Relaxed structures: WNbSe3Te

One point defect at a time was put into WNbSe3Te: Nb vacancy; Te-on-Nb antisite; W vacancy. The perfect cell has 24 atoms. Its lattice was held, and the atoms relaxed.

WNbSe3Te (P3m1), relaxed in optB88-vdW (CP2K):
{"group": "P3m1", "cell": {"a": 3.494, "c": 13.401}, "sites": [["Nb", "1c", "2/3", "1/3", 0.7455], ["Se", "1b", "1/3", "2/3", 0.6195], ["Se", "1b", "1/3", "2/3", 0.872], ["Se", "1c", "2/3", "1/3", 0.3812], ["Te", "1c", "2/3", "1/3", 0.1207], ["W", "1b", "1/3", "2/3", 0.2611]]}

A neutral Nb vacancy in WNbSe3Te (P3m1), 24-atom cell, relaxed in rev-vdW-DF2 (VASP):
{"group": "P3m1", "cell": {"a": 6.872, "c": 13.107}, "sites": [["Nb", "3d", 0.014, 0.507, 0.745], ["Se", "1a", 0, 0, 0.3847], ["Se", "1c", "2/3", "1/3", 0.6204], ["Se", "1c", "2/3", "1/3", 0.8705], ["Se", "3d", 0.1696, 0.3392, 0.8741], ["Se", "3d", 0.1714, 0.3428, 0.6153], ["Se", "3d", 0.5004, 0.0009, 0.3848], ["Te", "1a", 0, 0, 0.1186], ["Te", "3d", 0.5001, 0.0002, 0.1182], ["W", "1c", "2/3", "1/3", 0.2616], ["W", "3d", 0.1668, 0.3336, 0.2619]]}

A neutral Te-on-Nb antisite in WNbSe3Te (P3m1), 24-atom cell, relaxed in rev-vdW-DF2 (VASP):
24
Lattice="3.4361 -5.9514 0 -6.8721 0 0 0 0 -13.1073" pbc="T T T"
Se 1.631 -4.814 -11.578
Se 0.071 -2.112 -11.578
Se -3.569 -2.047 -11.464
Se -1.749 -4.964 -11.42
Nb -3.532 -3.97 -9.759
Nb 0.02 -3.943 -9.761
Nb -5.216 -1.054 -9.759
Te -1.319 -0.749 -9.723
Se -1.743 -4.961 -8.107
Se -3.584 -2.056 -8.049
Se 1.638 -4.789 -7.925
Se 0.096 -2.119 -7.925
Se -3.453 -3.966 -5.029
Se -0.025 -3.969 -5.018
Se -5.173 -0.988 -5.029
Se -1.742 -0.993 -5.029
W -1.746 -4.962 -3.408
W 1.701 -4.961 -3.411
W -3.459 -1.984 -3.41
W -0.021 -1.978 -3.411
Te -3.458 -3.967 -1.53
Te -0.026 -3.97 -1.543
Te -5.176 -0.992 -1.53
Te -1.744 -0.994 -1.532

A neutral W vacancy in WNbSe3Te (P3m1), 24-atom cell, relaxed in rev-vdW-DF2 (VASP):
{"group": "P3m1", "cell": {"a": 6.872, "c": 13.107}, "sites": [["Nb", "1b", "1/3", "2/3", 0.7429], ["Nb", "3d", 0.344, 0.172, 0.7446], ["Se", "1a", 0, 0, 0.6204], ["Se", "1a", 0, 0, 0.8691], ["Se", "1b", "1/3", "2/3", 0.3797], ["Se", "3d", 0.0011, 0.5006, 0.6138], ["Se", "3d", 0.0034, 0.5017, 0.8735], ["Se", "3d", 0.3148, 0.1574, 0.3844], ["Te", "1b", "1/3", "2/3", 0.1399], ["Te", "3d", 0.3418, 0.1709, 0.1097], ["W", "3d", 0.5203, 0.0406, 0.27]]}

A neutral W vacancy in WNbSe3Te (P3m1), 24-atom cell, relaxed in optB88-vdW (CP2K):
{"group": "P3m1", "cell": {"a": 6.988, "c": 13.401}, "sites": [["Nb", "1c", "2/3", "1/3", 0.7422], ["Nb", "3d", 0.1625, 0.325, 0.7437], ["Se", "1b", "1/3", "2/3", 0.621], ["Se", "1b", "1/3", "2/3", 0.867], ["Se", "1c", "2/3", "1/3", 0.3784], ["Se", "3d", 0.1747, 0.3494, 0.3824], ["Se", "3d", 0.3342, 0.1671, 0.6159], ["Se", "3d", 0.3363, 0.1681, 0.8702], ["Te", "1c", "2/3", "1/3", 0.1444], ["Te", "3d", 0.1626, 0.3252, 0.1126], ["W", "3d", 0.2895, 0.1447, 0.2707]]}
